Relaxed structures: TaSiC2

The amount of Al in TaSiC2 was varied, by putting it in place of one Si atom (site 3 of 3) in cells of 36 and 24 atoms. In each cell the atoms and the lattice relaxed.

Al substituting for Si (site 3 of 3) in TaSiC2 (P3m1), 11.1% Al, relaxed in PBE (VASP):
{"group": "P31m", "cell": {"a": 5.615, "c": 16.534}, "sites": [["Al", "1a", 0, 0, 0.4956], ["C", "1a", 0, 0, 0.1335], ["C", "1a", 0, 0, 0.6221], ["C", "2b", "1/3", "2/3", 0.1335], ["C", "2b", "1/3", "2/3", 0.6163], ["C", "3c", 0, 0.3332, 0.9504], ["C", "3c", 0, 0.3353, 0.2847], ["C", "3c", 0, 0.6468, 0.466], ["C", "3c", 0, 0.6664, 0.7991], ["Si", "2b", "1/3", "2/3", 0.4967], ["Si", "3c", 0, 0.3334, 0.8314], ["Si", "3c", 0, 0.3336, 0.1675], ["Ta", "1a", 0, 0, 0.0023], ["Ta", "2b", "1/3", "2/3", 0.0022], ["Ta", "3c", 0, 0.665, 0.6678], ["Ta", "3c", 0, 0.6673, 0.3367]]}

Al substituting for Si (site 3 of 3) in TaSiC2 (P3m1), 16.7% Al, relaxed in PBE (VASP):
24
Lattice="1.6242 2.8133 0 -3.2485 0 0 0 0 33.0875" pbc="T T T"
C 0 1.876 0.828
Si 0 1.876 2.793
C -1.624 0.938 3.33
Ta -1.624 0.938 5.501
C 0 0 6.288
Al 0 0 8.368
C -1.624 0.938 8.976
Ta -1.624 0.938 10.972
C 0 1.876 11.835
Si 0 1.876 13.765
C 0 0 14.326
Ta 0 0 16.501
C 0 1.876 17.35
Si 0 1.876 19.313
C -1.624 0.938 19.851
Ta -1.624 0.938 22.014
C 0 0 22.86
Si 0 0 24.822
C -1.624 0.938 25.318
Ta -1.624 0.938 27.521
C 0 1.876 28.386
Si 0 1.876 30.329
C 0 0 30.889
Ta 0 0 33.062
